Computed properties of CuSbS4 (C2/c)

This crystal was derived from CuPS4 (P-1) by replacing P by Sb.

Our DFT code relaxed the cell in r2SCAN+D3(BJ), with our DFT code's soft PAW datasets, plane waves to 500 eV, Gaussian smearing of 0.02 eV. That geometry also served for G0W0@r2SCAN (VASP). A copy was also relaxed with rVV10 (our DFT code).

Computing times, on virtual CPUs of a shared Intel Xeon server
Method | k-points | One run
r2SCAN+D3(BJ) (our DFT code) | 5×4×4 | 2.4 min on 1 CPU
rVV10 (our DFT code) | 5×4×4 | 63 s on 1 CPU
r2SCAN+D4 (our DFT code) | 5×4×4 | 89 s on 1 CPU
HISS (our DFT code) | 3×2×2 | 1.8 min on 1 CPU
HSE06+D3(BJ) (our DFT code) | 3×2×2 | 97 s on 1 CPU
G0W0@r2SCAN (VASP) | 3×2×2 | not given
evGW0@r2SCAN (VASP) | 2×2×2 | not given
One run is the wall time to compute the 12-atom cell from scratch, at fixed geometry with those k-points, plus any analysis of its bands, orbitals and charges, which differs between methods. Semilocal runs correct the energies, forces and stresses of HSE06+D3(BJ) (our DFT code) for a coarse k-mesh, and a single run's time leaves them out.

The G0W0@r2SCAN k-mesh misses a band edge, which was reached by a step of 0.16 eV along the r2SCAN+D3(BJ) bands. Spin-orbit coupling is left out of the properties listed below, though the crystal holds Sb. The formation energy's elemental references include the S8 molecule.

Property | Method and value
Band gap (eV) | r2SCAN+D3(BJ) gives 0.91, G0W0@r2SCAN gives 1.77, rVV10 gives 0.53
Formation energy (eV/atom) | r2SCAN+D3(BJ) gives −0.056, rVV10 gives −0.043
Volume per atom (Å³) | r2SCAN+D3(BJ) gives 25.24, rVV10 gives 25.53
Bulk modulus (GPa) | rVV10 gives 21

In r2SCAN+D3(BJ) the gap is indirect; the valence edge is mainly S p; the conduction edge is mainly S p and Cu d. The self-consistent evGW0@r2SCAN in the program VASP gives a band gap of 1.98 eV. Local-orbital LDA in the program SIESTA disagrees on the volume per atom, giving 21.94 Å³. The machine-learned potential PET-OMAD-S+D3(BJ) has no result, as it relaxes the crystal to another structure.

At 0 K, r2SCAN+D3(BJ) finds no imaginary vibration at the zone centre.

Monoclinic, C2/c (No. 15), with a = 12.510 Å, b = 8.507 Å, c = 5.782 Å, β = 100.1°
Sb 4e (0, 0.248, 1/4)
S 8f (0.1040, 0.127, 0.580), 8f (0.1589, 0.376, 0.186)
Cu 4d (1/4, 3/4, 0)